Relaxed structures: AuSn

In AuSn, every Au atom was replaced by Ir or Pt. Each began in the structure of AuSn, and the atoms and the lattice relaxed within its symmetry.

AuSn (P63/mmc), relaxed in PBEsol (VASP):
{"group": "P6_3/mmc", "cell": {"a": 4.336, "c": 5.539}, "sites": [["Au", "2a", 0, 0, 0], ["Sn", "2c", "1/3", "2/3", 0.25]]}

AuSn (P63/mmc), relaxed in revPBE (GPAW):
{"group": "P6_3/mmc", "cell": {"a": 4.434, "c": 5.728}, "sites": [["Au", "2a", 0, 0, 0], ["Sn", "2c", "1/3", "2/3", 0.25]]}

IrSn (P63/mmc), relaxed in revPBE (GPAW):
{"group": "P6_3/mmc", "cell": {"a": 4.042, "c": 5.67}, "sites": [["Ir", "2a", 0, 0, 0], ["Sn", "2c", "1/3", "2/3", 0.25]]}

IrSn (P63/mmc), relaxed in PBE (SIESTA):
{"group": "P6_3/mmc", "cell": {"a": 4.048, "c": 5.658}, "sites": [["Ir", "2a", 0, 0, 0], ["Sn", "2c", "1/3", "2/3", 0.25]]}

PtSn (P63/mmc), relaxed in revPBE (GPAW):
{"group": "P6_3/mmc", "cell": {"a": 4.197, "c": 5.535}, "sites": [["Pt", "2a", 0, 0, 0], ["Sn", "2c", "1/3", "2/3", 0.25]]}

PtSn (P63/mmc), held on the lattice of AuSn, relaxed in PBEsol (VASP):
{"group": "P6_3/mmc", "cell": {"a": 4.336, "c": 5.539}, "sites": [["Pt", "2a", 0, 0, 0], ["Sn", "2c", "1/3", "2/3", 0.25]]}

PtSn (P63/mmc), held on the lattice of AuSn, relaxed in revPBE (GPAW):
{"group": "P6_3/mmc", "cell": {"a": 4.434, "c": 5.728}, "sites": [["Pt", "2a", 0, 0, 0], ["Sn", "2c", "1/3", "2/3", 0.25]]}

PtSn (P63/mmc), held on the lattice of AuSn, relaxed in r2SCAN (VASP):
{"group": "P6_3/mmc", "cell": {"a": 4.358, "c": 5.598}, "sites": [["Pt", "2a", 0, 0, 0], ["Sn", "2c", "1/3", "2/3", 0.25]]}

PtSn (P63/mmc), held on the lattice of AuSn, relaxed in PBE (SIESTA):
{"group": "P6_3/mmc", "cell": {"a": 4.404, "c": 5.681}, "sites": [["Pt", "2a", 0, 0, 0], ["Sn", "2c", "1/3", "2/3", 0.25]]}
